Trigonal WNb2RuN4 from first principles

WNb2RuN4 was derived from WMo2RuN4 (P3m1; itself made from MoN by substitution) by replacing Mo by Nb.

How was it computed?
Structure relaxed by PBEsol in the program VASP. Also run on that structure: r2SCAN (VASP). Relaxed separately: the machine-learned potential PET-OMat-S.

Computing times, on virtual CPUs of a shared server
Method | k-points | Work | Runs | Total CPU time
PBEsol (VASP) | 16×16×4 | 6 cells of 8 atoms, relaxed | 49 | 4.1 h
r2SCAN (VASP) | 16×16×4 | 2 cells of 8 atoms, fixed geometry | 9 | 81 min
PET-OMat-S | n/a | 6 cells of 8 atoms, relaxed, some with phonons | 200 | 0.7 min
This crystal was computed as one of a series. A total includes any relaxation, mostly from another method's geometry, and further runs for band edges, spin states, other properties or references, whose cells and meshes can differ.

A machine-learned potential finds that this structure, once disturbed, distorts and gains at least 90 meV per atom. The density of states is a broadened average over interpolated bands, and can be 20% or more from the value at the Fermi level itself. Bulk WNb2RuN4 was computed with parallel spins. At its relaxed geometry under PBEsol, one antiparallel start ends within 15 meV per magnetic atom, so the true order is left open.

Where are the atoms?
The crystal is trigonal, P3m1 (No. 156), with a = 2.904 Å, c = 11.406 Å. Its sites are N 1b (1/3, 2/3, 0.3744), 1c (2/3, 1/3, 0.6093), 1c (2/3, 1/3, 0.8686), 1b (1/3, 2/3, 0.1280); Nb 1a (0, 0, 0.2524), 1a (0, 0, 0.9993); Ru 1a (0, 0, 0.7644); W 1a (0, 0, 0.5035).

What does the calculation predict?
Formation energy (eV/atom): PBEsol gives −0.544, PET-OMat-S gives −0.382
Spin moment per atom (μB): PBEsol gives 0.03, r2SCAN gives 0.10
Volume per atom (Å³): PBEsol gives 10.41, PET-OMat-S gives 10.91
Density of states at E_F (states/eV per atom): PBEsol gives 0.59, r2SCAN gives 0.40

It has no band gap in PBEsol. With 22×22×5 k-points in place of 16×16×4, PBEsol gives a spin moment per atom of 0.00 μB. Local-orbital PBEsol in the program SIESTA disagrees on the formation energy, giving −0.766 eV/atom.

What is known of its stability?
At 0 K, PET-OMat-S finds it unstable, with imaginary vibration at the zone centre (down to 89i cm⁻¹).